CaTiMnP2 (I-4m2)

CaTiMnP2 was modelled from CaCrMnP2 (I-4m2) by replacing Cr by Ti.

GPAW relaxed the cell in PBEsol, with GPAW's PBE PAW data sets, plane waves to 550 eV, Gaussian smearing of 0.1 eV. That geometry also served for MS-PBEl (VASP). A copy was also relaxed with the machine-learned potential PET-OMat-S and r2SCAN (VASP).

Computing times, on virtual CPUs of a shared Intel Xeon server
Method | k-points | One run
PBEsol (GPAW) | 11×11×11 | 3.5 min on 8 CPUs
MS-PBEl (VASP) | 11×11×11 | not given
r2SCAN (VASP) | 11×11×11 | not given
PET-OMat-S | n/a | under 1 s on 1 CPU
PBEsol+DMFT (w2dynamics) | 12×12×12 | not given
One run is the wall time to compute the 5-atom cell from scratch, at fixed geometry with those k-points, plus any analysis of its bands, orbitals and charges, which differs between methods. DMFT's k-points and times are for primitive cells, which can have fewer atoms, and one run covers its bands and all the iterations of its loop.

The formation energy's elemental references include antiferromagnetic fcc Mn and orthorhombic P. MS-PBEl is a meta-GGA “made simple”, meant for molecules on metals. The density of states is a broadened average over interpolated bands, and can be 20% or more from the value at the Fermi level itself. The spins were started parallel, and another order may lie lower.

data_CaTiMnP2
_symmetry_space_group_name_H-M 'I-4m2'
_symmetry_Int_Tables_number 119
_cell_length_a 3.86
_cell_length_b 3.86
_cell_length_c 10.797
_cell_angle_alpha 90
_cell_angle_beta 90
_cell_angle_gamma 90
loop_
_atom_site_label
_atom_site_fract_x
_atom_site_fract_y
_atom_site_fract_z
P1 0 0 0.3808
Ca1 0 0 0
Ti1 0.5 0 0.25
Mn1 0 0.5 0.25

Property | Method and value
Formation energy (eV/atom) | PBEsol gives −0.926, PET-OMat-S gives −0.910
Spin moment per atom (μB) | PBEsol gives 0.36, MS-PBEl gives 0.47, r2SCAN gives 0.59
Volume per atom (Å³) | PBEsol gives 16.09, PET-OMat-S gives 17.54
Bulk modulus (GPa) | PET-OMat-S gives 61
Density of states at E_F (states/eV per atom) | PBEsol gives 0.67, MS-PBEl gives 0.53, r2SCAN gives 0.37

It has no band gap in PBEsol, and the states at the Fermi level are mainly Mn d and Ti d. Dynamical mean-field theory (PBEsol+DMFT in w2dynamics; U = 6 eV and J = 0.76 eV on Mn d; U = 3.7 eV and J = 0.57 eV on Ti d; a static U of 2 eV on P p) describes the paramagnet at 600 K. Such results depend on U and J, and some true Mott insulators stay metals. The paramagnet is a metal whose quasiparticles are damped, so its mass enhancement is rough. It has a mass enhancement of 2.5 and unscreened d moments of up to 1.6 μB.

At 0 K, PET-OMat-S finds no imaginary vibration in a supercell of 40 atoms.